Relaxed structures: Ba2SrGa

Films of Ba2SrGa with (110) faces were cut to different thicknesses. Each has the bulk's composition, and bare surfaces. Indices refer to the conventional cell of the ordered crystal (P4/mmm). The in-plane lattice was held at the bulk's, and all atoms relaxed.

Ba2SrGa (P4/mmm), relaxed in PBEsol:
{"group": "P4/mmm", "cell": {"a": 4.087, "c": 10.368}, "sites": [["Ba", "2g", 0, 0, 0.3221], ["Ga", "1d", 0.5, 0.5, 0.5], ["Sr", "1c", 0.5, 0.5, 0]]}

Ba2SrGa (P4/mmm), relaxed in r2SCAN+SOC:
{"group": "P4/mmm", "cell": {"a": 4.182, "c": 10.784}, "sites": [["Ba", "2g", 0, 0, 0.3262], ["Ga", "1d", 0.5, 0.5, 0.5], ["Sr", "1c", 0.5, 0.5, 0]]}

The (110) surface of Ba2SrGa (P4/mmm), 5.8 Å film, relaxed in r2SCAN:
8
Lattice="10.7852 0 0 0 5.9167 0 0 0 15.9025" pbc="T T F"
Ba 3.392 2.958 6.396
Ba 7.393 2.958 6.396
Sr 0 0 6.494
Ga 5.393 0 6.844
Ga 5.393 2.958 9.058
Sr 0 2.958 9.409
Ba 3.392 0 9.506
Ba 7.393 0 9.506

The (110) surface of Ba2SrGa (P4/mmm), 5.8 Å film, relaxed in PBEsol:
8
Lattice="10.3673 0 0 0 5.7791 0 0 0 15.9025" pbc="T T F"
Ba 3.225 2.89 6.406
Ba 7.143 2.89 6.406
Sr 0 0 6.511
Ga 5.184 0 6.892
Ga 5.184 2.89 9.01
Sr 0 2.89 9.392
Ba 3.225 0 9.496
Ba 7.143 0 9.496

The (110) surface of Ba2SrGa (P4/mmm), 8.7 Å film, relaxed in r2SCAN:
12
Lattice="10.7852 0 0 0 5.9167 0 0 0 18.805" pbc="T T F"
Sr 0 0 6.366
Ba 3.488 2.958 6.467
Ba 7.298 2.958 6.467
Ga 5.393 0 6.628
Ba 3.439 0 9.402
Ba 7.346 0 9.402
Sr 0 2.958 9.402
Ga 5.393 2.958 9.402
Ga 5.393 0 12.177
Ba 3.488 2.958 12.338
Ba 7.298 2.958 12.338
Sr 0 0 12.439

The (110) surface of Ba2SrGa (P4/mmm), 8.7 Å film, relaxed in PBEsol:
12
Lattice="10.3673 0 0 0 5.7791 0 0 0 18.805" pbc="T T F"
Sr 0 0 6.397
Ba 3.319 2.89 6.53
Ba 7.049 2.89 6.53
Ga 5.184 0 6.714
Ba 3.239 0 9.402
Ba 7.128 0 9.402
Sr 0 2.89 9.402
Ga 5.184 2.89 9.402
Ga 5.184 0 12.091
Ba 3.319 2.89 12.275
Ba 7.049 2.89 12.275
Sr 0 0 12.408

The (110) surface of Ba2SrGa (P4/mmm), 11.6 Å film, relaxed in r2SCAN:
16
Lattice="10.7852 0 0 0 5.9167 0 0 0 21.7075" pbc="T T F"
Ba 3.473 2.958 6.409
Ba 7.312 2.958 6.409
Sr 0 0 6.465
Ga 5.393 0 6.618
Ga 5.393 2.958 9.292
Ba 3.512 0 9.448
Ba 7.273 0 9.448
Sr 0 2.958 9.366
Sr 0 0 12.342
Ba 3.512 2.958 12.259
Ba 7.273 2.958 12.259
Ga 5.393 0 12.416
Ga 5.393 2.958 15.089
Sr 0 2.958 15.242
Ba 3.473 0 15.298
Ba 7.312 0 15.298

The (110) surface of Ba2SrGa (P4/mmm), 11.6 Å film, relaxed in PBEsol:
16
Lattice="10.3673 0 0 0 5.7791 0 0 0 21.7075" pbc="T T F"
Sr 0 0 6.543
Ba 3.304 2.89 6.487
Ba 7.063 2.89 6.487
Ga 5.184 0 6.74
Ga 5.184 2.89 9.308
Sr 0 2.89 9.394
Ba 3.327 0 9.49
Ba 7.04 0 9.49
Ba 3.327 2.89 12.217
Ba 7.04 2.89 12.217
Sr 0 0 12.313
Ga 5.184 0 12.399
Ga 5.184 2.89 14.967
Ba 3.304 0 15.221
Ba 7.063 0 15.221
Sr 0 2.89 15.164

The (110) surface of Ba2SrGa (P4/mmm), 14.5 Å film, relaxed in r2SCAN:
20
Lattice="10.7852 0 0 0 5.9167 0 0 0 24.61" pbc="T T F"
Sr 0 0 6.447
Ba 3.462 2.958 6.372
Ba 7.323 2.958 6.372
Ga 5.393 0 6.612
Ga 5.393 2.958 9.223
Ba 3.473 0 9.396
Ba 7.312 0 9.396
Sr 0 2.958 9.373
Sr 0 0 12.305
Ga 5.393 0 12.305
Ba 3.551 2.958 12.305
Ba 7.234 2.958 12.305
Ba 3.473 0 15.214
Ba 7.312 0 15.214
Sr 0 2.958 15.237
Ga 5.393 2.958 15.387
Ga 5.393 0 17.998
Sr 0 0 18.163
Ba 3.462 2.958 18.238
Ba 7.323 2.958 18.238

The (110) surface of Ba2SrGa (P4/mmm), 14.5 Å film, relaxed in PBEsol:
20
Lattice="10.3673 0 0 0 5.7791 0 0 0 24.61" pbc="T T F"
Ba 3.297 2.89 6.487
Ba 7.07 2.89 6.487
Sr 0 0 6.562
Ga 5.184 0 6.749
Ga 5.184 2.89 9.292
Sr 0 2.89 9.439
Ba 3.292 0 9.468
Ba 7.076 0 9.468
Sr 0 0 12.305
Ga 5.184 0 12.305
Ba 3.376 2.89 12.305
Ba 6.991 2.89 12.305
Ba 3.292 0 15.142
Ba 7.076 0 15.142
Sr 0 2.89 15.171
Ga 5.184 2.89 15.318
Ga 5.184 0 17.861
Sr 0 0 18.048
Ba 3.297 2.89 18.123
Ba 7.07 2.89 18.123

The (110) surface of Ba2SrGa (P4/mmm), 14.5 Å film, relaxed in r2SCAN+SOC:
20
Lattice="10.7833 0 0 0 5.9154 0 0 0 24.61" pbc="T T F"
Sr 0 0 6.446
Ba 3.462 2.958 6.372
Ba 7.321 2.958 6.372
Ga 5.392 0 6.611
Ga 5.392 2.958 9.226
Ba 3.473 0 9.396
Ba 7.31 0 9.396
Sr 0 2.958 9.371
Sr 0 0 12.305
Ga 5.392 0 12.305
Ba 3.551 2.958 12.305
Ba 7.232 2.958 12.305
Ba 3.473 0 15.214
Ba 7.31 0 15.214
Sr 0 2.958 15.239
Ga 5.392 2.958 15.384
Ga 5.392 0 17.999
Sr 0 0 18.164
Ba 3.462 2.958 18.238
Ba 7.321 2.958 18.238
